Relaxed structures: CaPbTi2O6

One point defect at a time was put into CaPbTi2O6: Pb-on-Ca antisite; Ca-on-Ti antisite (site 2 of 2). The perfect cell has 40 atoms. Its lattice was held, and the atoms relaxed.

A neutral Pb-on-Ca antisite in CaPbTi2O6 (P4mm), 40-atom cell, relaxed in r2SCAN (doubtful: the result may have an error that comes from the set-up or the analysis):
{"group": "I4mm", "cell": {"a": 7.692, "c": 16.649}, "sites": [["Ca", "2a", 0, 0, 0.5231], ["Ca", "4b", 0, 0.5, 0.0235], ["O", "8c", 0.2345, 0.2345, 0.4913], ["O", "8c", 0.2481, 0.2481, 0.7388], ["O", "8d", 0, 0.2483, 0.3623], ["O", "8d", 0, 0.2505, 0.6122], ["O", "8d", 0, 0.2517, 0.1083], ["O", "8d", 0, 0.2542, 0.8693], ["Pb", "2a", 0, 0, 0.019], ["Pb", "2a", 0, 0, 0.265], ["Pb", "2a", 0, 0, 0.7701], ["Pb", "4b", 0, 0.5, 0.2669], ["Ti", "8c", 0.2476, 0.2476, 0.3858], ["Ti", "8c", 0.2476, 0.2476, 0.6315]]}

A neutral Pb-on-Ca antisite in CaPbTi2O6 (P4mm), 40-atom cell, relaxed in r2SCAN+rVV10 (doubtful: the result may have an error that comes from the set-up or the analysis):
{"group": "I4mm", "cell": {"a": 7.709, "c": 16.178}, "sites": [["Ca", "2a", 0, 0, 0.519], ["Ca", "4b", 0, 0.5, 0.0191], ["O", "8c", 0.2361, 0.2361, 0.4933], ["O", "8c", 0.2478, 0.2478, 0.7417], ["O", "8d", 0, 0.248, 0.3642], ["O", "8d", 0, 0.25, 0.6134], ["O", "8d", 0, 0.2525, 0.1094], ["O", "8d", 0, 0.255, 0.8708], ["Pb", "2a", 0, 0, 0.0158], ["Pb", "2a", 0, 0, 0.2628], ["Pb", "2a", 0, 0, 0.7661], ["Pb", "4b", 0, 0.5, 0.2639], ["Ti", "8c", 0.2476, 0.2476, 0.63], ["Ti", "8c", 0.248, 0.248, 0.3838]]}

A neutral Ca-on-Ti antisite (site 2 of 2) in CaPbTi2O6 (P4mm), 40-atom cell, spin-polarized, relaxed in r2SCAN (doubtful):
{"group": "I4mm", "cell": {"a": 7.692, "c": 16.649}, "sites": [["Ca", "2a", 0, 0, 0.6323], ["Ca", "8c", 0.2488, 0.2488, 0.777], ["O", "2a", 0, 0, 0.2435], ["O", "2a", 0, 0, 0.4841], ["O", "2a", 0, 0, 0.7591], ["O", "2a", 0, 0, 0.9921], ["O", "4b", 0, 0.5, 0.2442], ["O", "4b", 0, 0.5, 0.4864], ["O", "8d", 0, 0.2478, 0.1183], ["O", "8d", 0, 0.25, 0.358], ["O", "8d", 0, 0.252, 0.8644], ["O", "8d", 0, 0.2708, 0.6038], ["Pb", "8c", 0.247, 0.247, 0.0192], ["Ti", "2a", 0, 0, 0.1379], ["Ti", "2a", 0, 0, 0.3773], ["Ti", "2a", 0, 0, 0.874], ["Ti", "4b", 0, 0.5, 0.137], ["Ti", "4b", 0, 0.5, 0.3787]]}

A neutral Ca-on-Ti antisite (site 2 of 2) in CaPbTi2O6 (P4mm), 40-atom cell, spin-polarized, relaxed in PBEsol:
{"group": "I4mm", "cell": {"a": 7.683, "c": 16.366}, "sites": [["Ca", "2a", 0, 0, 0.6313], ["Ca", "8c", 0.2483, 0.2483, 0.7762], ["O", "2a", 0, 0, 0.2439], ["O", "2a", 0, 0, 0.4846], ["O", "2a", 0, 0, 0.7594], ["O", "2a", 0, 0, 0.9942], ["O", "4b", 0, 0.5, 0.2454], ["O", "4b", 0, 0.5, 0.4883], ["O", "8d", 0, 0.2482, 0.1185], ["O", "8d", 0, 0.2503, 0.358], ["O", "8d", 0, 0.2518, 0.8652], ["O", "8d", 0, 0.2699, 0.6046], ["Pb", "8c", 0.2478, 0.2478, 0.0173], ["Ti", "2a", 0, 0, 0.136], ["Ti", "2a", 0, 0, 0.3759], ["Ti", "2a", 0, 0, 0.8755], ["Ti", "4b", 0, 0.5, 0.136], ["Ti", "4b", 0, 0.5, 0.3784]]}

A neutral Ca-on-Ti antisite (site 2 of 2) in CaPbTi2O6 (P4mm), 40-atom cell, spin-polarized, relaxed in r2SCAN+rVV10:
{"group": "I4mm", "cell": {"a": 7.709, "c": 16.178}, "sites": [["Ca", "2a", 0, 0, 0.63], ["Ca", "8c", 0.2488, 0.2488, 0.773], ["O", "2a", 0, 0, 0.2442], ["O", "2a", 0, 0, 0.485], ["O", "2a", 0, 0, 0.7592], ["O", "2a", 0, 0, 0.9961], ["O", "4b", 0, 0.5, 0.246], ["O", "4b", 0, 0.5, 0.4898], ["O", "8d", 0, 0.2484, 0.1197], ["O", "8d", 0, 0.2504, 0.3586], ["O", "8d", 0, 0.2518, 0.8659], ["O", "8d", 0, 0.2695, 0.6058], ["Pb", "8c", 0.2486, 0.2486, 0.0167], ["Ti", "2a", 0, 0, 0.1346], ["Ti", "2a", 0, 0, 0.3748], ["Ti", "2a", 0, 0, 0.8755], ["Ti", "4b", 0, 0.5, 0.1352], ["Ti", "4b", 0, 0.5, 0.378]]}
